CsBrCl6 (C2/m)

The starting structure is a calculated one from the Alexandria database (agm005826493).

GPAW relaxed the cell in PBEsol, with GPAW's PBE PAW data sets, plane waves to 600 eV, Gaussian smearing of 0.02 eV. That geometry also served for the hybrid HSE06 (Quantum ESPRESSO) and r2SCAN (Quantum ESPRESSO).

Computing times, on virtual CPUs of a shared AMD EPYC server
Method | k-points | One run
PBEsol (GPAW) | 4×4×5 | not given
r2SCAN (Quantum ESPRESSO) | 4×4×5 | 5.4 min on 4 CPUs
OFR2 (VASP) | 4×4×5 | not given
RS-DDH (VASP) | 2×2×3 | not given
HSE06 (Quantum ESPRESSO) | 2×2×3 | 5 min on 4 CPUs
One run is the wall time to compute the 8-atom cell from scratch, at fixed geometry with those k-points, plus any analysis of its bands, orbitals and charges, which differs between methods. One run of RS-DDH (VASP) leaves out the run for its permittivity.

A machine-learned potential finds that this structure, once disturbed, distorts and gains at least 24 meV per atom. The formation energy's elemental references include the Br2 molecule.

Property | Method and value
Band gap (eV) | PBEsol gives 1.60, HSE06 gives 2.91, r2SCAN gives 1.91
Formation energy (eV/atom) | PBEsol gives −0.635
Volume per atom (Å³) | PBEsol gives 32.58
Harmonic-mean hole mass (m_e) | r2SCAN gives 1.19

In PBEsol the gap is direct; the valence edge is mainly Cl p and Br p; the conduction edge is mainly Cl p. The hybrid RS-DDH in the program VASP disagrees on the band gap, giving 3.85 eV. The machine-learned potential SevenNet-l3i5 has no result, as it relaxes the crystal to another structure.

At 0 K, PBEsol finds a vibration that is very soft or unstable.

The crystal is monoclinic (C2/m). Its primitive cell in JSON:
{"lattice_angstrom": [[4.2608, -5.5277, -0.0049], [4.2608, 5.5277, -0.0049], [-1.7473, 0.0, 5.535]], "species": ["Cl", "Cl", "Cl", "Cl", "Cl", "Cl", "Br", "Cs"], "fractional": [[0.2432, 0.2432, 0.5867], [0.7568, 0.7568, 0.4133], [0.8704, 0.4758, 0.8682], [0.1296, 0.5242, 0.1318], [0.5242, 0.1296, 0.1318], [0.4758, 0.8704, 0.8682], [0.5, 0.5, 0.5], [0.0, 0.0, 0.0]]}